Cubic LiHfIrPb from first principles

This crystal was modelled from LiHfIrSi (F-43m) by replacing Si by Pb.

We optimised the atoms and lattice with plane-wave r2SCAN in VASP, keeping the symmetry. We then ran the hybrid HSE06 (VASP) on the result.

Computing times, on virtual CPUs of a shared Intel Xeon server
Method | k-points | One run
r2SCAN (VASP) | 8×8×8 | not given
MS2 (GPAW) | 8×8×8 | 81 s on 2 CPUs
DD-r2SCANH (VASP) | 5×5×5 | not given
HSE06 (VASP) | 5×5×5 | not given
One run is the wall time to compute the 4-atom cell from scratch, at fixed geometry with those k-points, plus any analysis of its bands, orbitals and charges, which differs between methods. One run of DD-r2SCANH (VASP) leaves out the run for its permittivity.

Spin-orbit coupling is left out of the gap, though the crystal holds Ir and Pb. A mobility here is the drift mobility that phonons alone allow, with no impurities, defects or alloy disorder; a Hall mobility can be 0.6 to 2 times that. It is from the Boltzmann equation at the r2SCAN geometry, with bands fitted to a separate HSE06 run and spin–orbit coupling added. The phonons and couplings are PBEsol's, as the program for them takes no meta-GGA. The phonons are adjusted to match the speeds of sound and zone-centre vibrations of r2SCAN (VASP), and PBEsol's permittivity is lowered by a rule tuned to measured ones. In tests with r2SCAN the mobility was 0.7 to 1.2 times the highest measured one for the purest crystals (Si, Ge, GaAs and InP). Across 33 crystals this ratio was typically 1.3, as it was with PBEsol, and between 0.8 and 5 in four cases out of five. A change of under about 10% can be numerical.

The crystal is cubic (F-43m). Its primitive cell in JSON:
{"lattice_angstrom": [[0.0, 3.254, 3.254], [3.254, 0.0, 3.254], [3.254, 3.254, 0.0]], "species": ["Li", "Pb", "Hf", "Ir"], "fractional": [[0.0, 0.0, 0.0], [0.25, 0.25, 0.25], [0.75, 0.75, 0.75], [0.5, 0.5, 0.5]]}

Property | r2SCAN | HSE06
Band gap (eV) | 1.12 | 1.58
Formation energy (eV/atom) | −0.572 | n/a
Volume per atom (Å³) | 17.23 | n/a
Electron mobility at 300 K (mean over directions), in cm²/(V s) | 186 | n/a

In r2SCAN the gap is indirect; the valence edge is mainly Ir d and Hf d; the conduction edge is mainly Pb s, Hf s and Ir s.

At 0 K, r2SCAN finds no imaginary vibration at the zone centre.